Crystal record: PbCd2Sn2S5 (I4/mmm)

The starting structure is that of PbSn4Te5 (I4/mmm), with half of the Sn replaced by Cd and Te replaced by S in one ordered arrangement.

Structure relaxed by PBE in a DFT program. Relaxed separately: the machine-learned potential PET-OMat-S and r2SCAN+rVV10.

Computing times, on virtual CPUs of a shared Intel Xeon (Granite Rapids) server
Method | k-points | One run
PBE | 10×10×10 | 2.9 min on 2 CPUs
r2SCAN+rVV10 | 10×10×10 | 1.7 min on 2 CPUs
PET-OMat-S | n/a | under 1 s on 1 CPU
One run is the wall time to compute the 10-atom cell from scratch, at fixed geometry with those k-points, plus any analysis of its bands, orbitals and charges, which differs between methods.

A machine-learned potential finds that this structure, once disturbed, distorts and gains at least 20 meV per atom. The density of states is a broadened average over interpolated bands, and can be 20% or more from the value at the Fermi level itself. The formation energy's elemental references include the S8 molecule.

The crystal is tetragonal (I4/mmm). Its primitive cell in fractional coordinates:
a, b, c = 14.445, 14.445, 14.445 Å; α, β, γ = 163.64°, 163.64°, 23.21°
S 0.1084 0.1084 0
S 0.5 0.5 0
S 0.8916 0.8916 0
S 0.2956 0.2956 0
S 0.7044 0.7044 0
Cd 0.797 0.797 0
Cd 0.203 0.203 0
Sn 0.3939 0.3939 0
Sn 0.6061 0.6061 0
Pb 0 0 0

Property | Method and value
Formation energy (eV/atom) | PBE gives −0.469, PET-OMat-S gives −0.465, r2SCAN+rVV10 gives −0.639
Volume per atom (Å³) | PBE gives 23.90, PET-OMat-S gives 23.90, r2SCAN+rVV10 gives 23.02
Density of states within 0.4 eV of E_F (states/eV per atom) | PBE gives 0.06, r2SCAN+rVV10 gives 0.05

It has no band gap in PBE.

At 0 K, PET-OMat-S finds it unstable, with imaginary vibration at the zone centre (down to 62i cm⁻¹).